Relaxed structures: In5NAs4

In In5NAs4, one In atom in 15 (next to 2 N) was replaced by Fe or Hg. All runs used one cell of 30 atoms, in which the atoms and the lattice relaxed.

Fe substituting for In (next to 2 N) in In5NAs4 (Imm2), 1 in 15, spin-polarized, relaxed in r2SCAN:
30
Lattice="-4.1269 0 -5.7742 -8.2491 0 5.7709 2.0634 10.466 2.8871" pbc="T T T"
As -6.204 1.924 -2.874
As -2.062 6.425 -2.88
In -4.08 1.727 -1.354
In -8.308 1.726 -1.297
In -4.121 6.272 -1.303
N -12.215 0 0.047
N -8.448 0 0.049
N -4.102 0 -0.017
As -8.273 4.031 -0.005
As -4.103 4.014 -0.007
As 0.002 4.041 0.007
As -4.141 8.542 0.013
Fe -10.322 0 0.909
In -6.19 0 1.054
In -2.027 0 1.084
In -6.19 4.211 1.527
In -2.017 8.739 1.533
In -10.315 4.127 1.607
In -2.057 4.194 1.584
In -6.245 8.74 1.59
As -10.286 1.742 2.764
As -6.2 1.948 2.831
As -6.21 6.435 2.883
As -2.039 6.452 2.88
In -4.127 6.255 4.415
In -8.243 1.727 4.452
In -8.252 6.339 4.494
As -4.136 8.518 5.718
As -8.223 8.724 5.651
In -6.179 8.739 7.339

Fe substituting for In (next to 2 N) in In5NAs4 (Imm2), 1 in 15, spin-polarized, relaxed in PBEsol (doubtful: it relaxed to a cell whose proportions differ from the given one's by over 8%):
30
Lattice="-4.0896 0 -5.747 -8.1795 0 5.7471 2.0448 10.4232 2.8735" pbc="T T T"
As -6.15 1.908 -2.859
In -4.024 1.71 -1.358
In -8.248 1.715 -1.281
In -4.083 6.248 -1.281
N -4.075 0 -0.014
As -8.211 4.013 -0.003
As -4.064 3.988 -0.013
As -4.106 8.515 0.015
N -12.069 0 0.077
N -8.394 0 0.064
Fe -10.23 0 0.864
In -6.152 0 1.024
In -2.01 0 1.06
In -6.138 4.19 1.531
In -1.979 8.713 1.515
In -10.226 4.073 1.641
In -2.039 4.175 1.592
In -6.203 8.709 1.593
As -10.185 1.654 2.712
As -6.161 1.931 2.815
As -10.216 6.391 2.881
As -6.166 6.411 2.871
As -2.019 6.435 2.86
In -4.093 6.234 4.405
In -8.183 1.714 4.454
In -8.181 6.35 4.515
As -8.14 8.769 5.586
As -4.116 8.492 5.689
As -8.172 4.032 5.755
In -6.138 8.709 7.327

Hg substituting for In (next to 2 N) in In5NAs4 (Imm2), 1 in 15, relaxed in r2SCAN:
30
Lattice="-4.2348 0 -5.8133 -8.487 0 5.8248 2.1174 10.4479 2.9066" pbc="T T T"
As -6.338 1.952 -2.984
In -4.244 1.778 -1.373
In -4.23 6.237 -1.384
In -8.331 1.73 -1.238
N -0.379 0 -0.19
N -7.91 0 -0.115
N -4.207 0 -0.081
As -4.22 8.496 -0.077
As -4.265 4.034 0.036
As -8.393 4.021 0.12
In -2.267 0 1.007
In -6.16 0 1.084
Hg -11.477 0 1.318
In -10.624 4.174 1.49
In -2.113 4.211 1.523
In -2.127 8.67 1.533
In -6.301 4.164 1.706
In -6.214 8.718 1.668
As -10.642 1.945 2.857
As -10.625 6.411 2.86
As -2.148 6.414 2.942
As -6.252 1.876 3.014
As -6.276 6.427 3.026
In -8.522 1.749 4.387
In -8.507 6.274 4.397
In -4.183 6.284 4.612
As -8.507 4.037 5.767
As -8.524 8.502 5.764
As -4.135 8.572 5.92
In -6.404 8.699 7.294

Hg substituting for In (next to 2 N) in In5NAs4 (Imm2), 1 in 15, relaxed in PBEsol (doubtful: it relaxed to a cell whose proportions differ from the given one's by over 8%):
30
Lattice="-4.2163 0 -5.7925 -8.4569 0 5.809 2.1081 10.4075 2.8962" pbc="T T T"
As -6.315 1.945 -2.977
In -4.229 1.769 -1.372
In -4.216 6.206 -1.38
In -8.295 1.723 -1.232
N -0.371 0 -0.18
N -7.874 0 -0.111
N -4.189 0 -0.081
As -4.207 8.462 -0.081
As -4.256 4.012 0.038
As -8.357 4.001 0.128
In -2.258 0 0.999
In -6.124 0 1.075
Hg -11.442 0 1.328
In -10.585 4.161 1.489
In -2.108 4.202 1.516
In -2.12 8.638 1.524
In -6.276 4.146 1.717
In -6.187 8.684 1.664
As -10.604 1.934 2.847
As -10.588 6.391 2.852
As -2.148 6.395 2.934
As -6.227 1.858 3.008
As -6.249 6.407 3.024
In -8.491 1.738 4.375
In -8.477 6.246 4.385
In -4.168 6.261 4.613
As -8.48 4.016 5.748
As -8.495 8.474 5.743
As -4.119 8.55 5.904
In -6.383 8.669 7.272
